Relaxed structures: In

One point defect at a time was put into pure In: In vacancy; In interstitial; H interstitial. The perfect cell has 27 atoms. Its lattice was held, and the atoms relaxed.

In (R-3m), relaxed in r2SCAN (VASP):
{"group": "R-3m", "cell": {"a": 3.536, "c": 7.408}, "sites": [["In", "3b", 0, 0, 0.5]]}

A neutral In vacancy in In (R-3m), 27-atom cell, relaxed in r2SCAN (VASP):
{"group": "R-3m", "cell": {"a": 10.607, "c": 22.225}, "sites": [["In", "6c", 0, 0, 0.1703], ["In", "18g", 0, 0.2983, 0.5], ["In", "18h", 0.0847, 0.5423, 0.3989], ["In", "18h", 0.1021, 0.2041, 0.3793], ["In", "18h", 0.1103, 0.2207, 0.0572]]}

A neutral In vacancy in In (R-3m), 27-atom cell, relaxed in PBEsol (VASP):
{"group": "R-3m", "cell": {"a": 10.386, "c": 22.386}, "sites": [["In", "6c", 0, 0, 0.1637], ["In", "18g", 0, 0.3182, 0.5], ["In", "18h", 0.1054, 0.2108, 0.387], ["In", "18h", 0.1069, 0.5534, 0.3938], ["In", "18h", 0.1074, 0.5537, 0.7215]]}

A neutral In interstitial in In (R-3m), 27-atom cell, relaxed in r2SCAN (VASP):
{"group": "R-3", "cell": {"a": 10.607, "c": 22.225}, "sites": [["In", "3a", 0, 0, 0], ["In", "3b", 0, 0, 0.5], ["In", "6c", 0, 0, 0.3639], ["In", "18f", 0.0158, 0.4213, 0.3298], ["In", "18f", 0.0417, 0.7588, 0.5507], ["In", "18f", 0.0494, 0.2001, 0.8781], ["In", "18f", 0.0552, 0.1981, 0.2448]]}

A neutral In interstitial in In (R-3m), 27-atom cell, relaxed in PBEsol (VASP):
{"group": "R-3", "cell": {"a": 10.386, "c": 22.386}, "sites": [["In", "3a", 0, 0, 0], ["In", "3b", 0, 0, 0.5], ["In", "6c", 0, 0, 0.365], ["In", "18f", 0.0143, 0.4186, 0.3303], ["In", "18f", 0.0424, 0.7598, 0.5507], ["In", "18f", 0.0485, 0.1982, 0.8769], ["In", "18f", 0.0536, 0.1988, 0.2458]]}

A neutral H interstitial in In (R-3m), 27-atom cell, relaxed in r2SCAN (VASP):
{"group": "R3m", "cell": {"a": 10.607, "c": 22.225}, "sites": [["H", "3a", 0, 0, 0.3916], ["In", "3a", 0, 0, 0.138], ["In", "3a", 0, 0, 0.4989], ["In", "3a", 0, 0, 0.8239], ["In", "9b", 0.084, 0.542, 0.708], ["In", "9b", 0.0927, 0.5464, 0.3886], ["In", "9b", 0.1036, 0.5518, 0.0439], ["In", "9b", 0.2077, 0.1039, 0.2601], ["In", "9b", 0.2092, 0.1046, 0.6118], ["In", "9b", 0.22, 0.11, 0.9366], ["In", "18c", 0.0168, 0.3466, 0.1612]]}

A neutral H interstitial in In (R-3m), 27-atom cell, relaxed in PBEsol (VASP):
{"group": "R3m", "cell": {"a": 10.386, "c": 22.386}, "sites": [["H", "3a", 0, 0, 0.392], ["In", "3a", 0, 0, 0.1557], ["In", "3a", 0, 0, 0.4945], ["In", "3a", 0, 0, 0.8237], ["In", "9b", 0.0969, 0.5485, 0.0461], ["In", "9b", 0.106, 0.553, 0.3817], ["In", "9b", 0.109, 0.5545, 0.7128], ["In", "9b", 0.219, 0.1095, 0.604], ["In", "9b", 0.221, 0.1105, 0.2688], ["In", "9b", 0.2212, 0.1106, 0.9354], ["In", "18c", 0.0034, 0.3348, 0.159]]}
